Relaxed structures: MoReSSe3

In MoReSSe3, every Mo atom was replaced by Nb or W. Each began in the structure of MoReSSe3, and the atoms and the lattice relaxed within its symmetry.

MoReSSe3 (P3m1), unstable to distortion according to a learned potential, relaxed in LDA (VASP):
{"group": "P3m1", "cell": {"a": 3.21, "c": 12.487}, "sites": [["Mo", "1b", "1/3", "2/3", 0.2515], ["Re", "1c", "2/3", "1/3", 0.7408], ["S", "1b", "1/3", "2/3", 0.624], ["Se", "1b", "1/3", "2/3", 0.881], ["Se", "1c", "2/3", "1/3", 0.1169], ["Se", "1c", "2/3", "1/3", 0.3858]]}

NbReSSe3 (P3m1), spin-polarized, unstable to distortion according to a learned potential, relaxed in PBE+D3(BJ) (GPAW):
{"group": "P3m1", "cell": {"a": 3.343, "c": 12.106}, "sites": [["Nb", "1b", "1/3", "2/3", 0.25], ["Re", "1c", "2/3", "1/3", 0.744], ["S", "1b", "1/3", "2/3", 0.6269], ["Se", "1b", "1/3", "2/3", 0.8791], ["Se", "1c", "2/3", "1/3", 0.1092], ["Se", "1c", "2/3", "1/3", 0.3909]]}

NbReSSe3 (P3m1), spin-polarized, unstable to distortion according to a learned potential, relaxed in LDA (VASP):
{"group": "P3m1", "cell": {"a": 3.328, "c": 12.065}, "sites": [["Nb", "1b", "1/3", "2/3", 0.2498], ["Re", "1c", "2/3", "1/3", 0.7442], ["S", "1b", "1/3", "2/3", 0.6276], ["Se", "1b", "1/3", "2/3", 0.8788], ["Se", "1c", "2/3", "1/3", 0.1088], ["Se", "1c", "2/3", "1/3", 0.3908]]}

WReSSe3 (P3m1), spin-polarized, unstable to distortion according to a learned potential, relaxed in PBE+D3(BJ) (GPAW):
{"group": "P3m1", "cell": {"a": 3.247, "c": 12.473}, "sites": [["Re", "1c", "2/3", "1/3", 0.7405], ["S", "1b", "1/3", "2/3", 0.624], ["Se", "1b", "1/3", "2/3", 0.8794], ["Se", "1c", "2/3", "1/3", 0.1158], ["Se", "1c", "2/3", "1/3", 0.3882], ["W", "1b", "1/3", "2/3", 0.2521]]}

WReSSe3 (P3m1), spin-polarized, unstable to distortion according to a learned potential, relaxed in LDA (VASP):
{"group": "P3m1", "cell": {"a": 3.214, "c": 12.561}, "sites": [["Re", "1c", "2/3", "1/3", 0.7401], ["S", "1b", "1/3", "2/3", 0.6243], ["Se", "1b", "1/3", "2/3", 0.8793], ["Se", "1c", "2/3", "1/3", 0.1176], ["Se", "1c", "2/3", "1/3", 0.3865], ["W", "1b", "1/3", "2/3", 0.2521]]}
